Relaxed structures: In3GaTe2Se2

One point defect at a time was put into In3GaTe2Se2: Se vacancy (next to 3 In); In vacancy (site 3 of 3); Te vacancy (site 1 of 2). The perfect cell has 32 atoms. Its lattice was held, and the atoms relaxed.

In3GaTe2Se2 (P3m1), relaxed in PBE+D3(BJ) (Quantum ESPRESSO):
{"group": "P3m1", "cell": {"a": 4.124, "c": 16.903}, "sites": [["Ga", "1b", "1/3", "2/3", 0.832], ["In", "1b", "1/3", "2/3", 0.676], ["In", "1c", "2/3", "1/3", 0.1673], ["In", "1c", "2/3", "1/3", 0.3314], ["Se", "1c", "2/3", "1/3", 0.6034], ["Se", "1c", "2/3", "1/3", 0.8911], ["Te", "1b", "1/3", "2/3", 0.0784], ["Te", "1b", "1/3", "2/3", 0.4204]]}

A neutral Se vacancy (next to 3 In) in In3GaTe2Se2 (P3m1), 32-atom cell, relaxed in PBE+D3(BJ) (Quantum ESPRESSO):
{"group": "P3m1", "cell": {"a": 8.249, "c": 16.903}, "sites": [["Ga", "1b", "1/3", "2/3", 0.1736], ["Ga", "3d", 0.3269, 0.1635, 0.1705], ["In", "1a", 0, 0, 0.6681], ["In", "1a", 0, 0, 0.8322], ["In", "1b", "1/3", "2/3", 0.3291], ["In", "3d", 0.2996, 0.1498, 0.3294], ["In", "3d", 0.5002, 0.0004, 0.8296], ["In", "3d", 0.5004, 0.0007, 0.6648], ["Se", "1a", 0, 0, 0.1056], ["Se", "3d", 0.0006, 0.5003, 0.1139], ["Se", "3d", 0.5022, 0.0045, 0.3959], ["Te", "1b", "1/3", "2/3", 0.5767], ["Te", "1b", "1/3", "2/3", 0.9189], ["Te", "3d", 0.3297, 0.1649, 0.5759], ["Te", "3d", 0.3351, 0.1676, 0.9196]]}

A neutral In vacancy (site 3 of 3) in In3GaTe2Se2 (P3m1), 32-atom cell, relaxed in PBE+D3(BJ) (Quantum ESPRESSO):
{"group": "P3m1", "cell": {"a": 8.249, "c": 16.903}, "sites": [["Ga", "1c", "2/3", "1/3", 0.1701], ["Ga", "3d", 0.1673, 0.3347, 0.1701], ["In", "1b", "1/3", "2/3", 0.7533], ["In", "1c", "2/3", "1/3", 0.3274], ["In", "3d", 0.1675, 0.335, 0.327], ["In", "3d", 0.3495, 0.1748, 0.6715], ["In", "3d", 0.3496, 0.1748, 0.8359], ["Se", "1b", "1/3", "2/3", 0.1079], ["Se", "1b", "1/3", "2/3", 0.4017], ["Se", "3d", 0.3317, 0.1658, 0.1098], ["Se", "3d", 0.3318, 0.1659, 0.3998], ["Te", "1c", "2/3", "1/3", 0.5717], ["Te", "1c", "2/3", "1/3", 0.9359], ["Te", "3d", 0.1886, 0.3772, 0.6133], ["Te", "3d", 0.1889, 0.3778, 0.8937]]}

A neutral Te vacancy (site 1 of 2) in In3GaTe2Se2 (P3m1), 32-atom cell, relaxed in PBE+D3(BJ) (Quantum ESPRESSO):
{"group": "P3m1", "cell": {"a": 8.249, "c": 16.903}, "sites": [["Ga", "1a", 0, 0, 0.168], ["Ga", "3d", 0.0001, 0.5001, 0.1696], ["In", "1a", 0, 0, 0.3239], ["In", "1c", "2/3", "1/3", 0.6658], ["In", "1c", "2/3", "1/3", 0.8293], ["In", "3d", 0.1403, 0.2806, 0.664], ["In", "3d", 0.1595, 0.319, 0.8313], ["In", "3d", 0.5001, 0.0002, 0.3262], ["Se", "1c", "2/3", "1/3", 0.1085], ["Se", "1c", "2/3", "1/3", 0.3987], ["Se", "3d", 0.1654, 0.3307, 0.3986], ["Se", "3d", 0.1672, 0.3345, 0.1087], ["Te", "1a", 0, 0, 0.931], ["Te", "3d", 0.0017, 0.5008, 0.9166], ["Te", "3d", 0.0075, 0.5037, 0.5833]]}
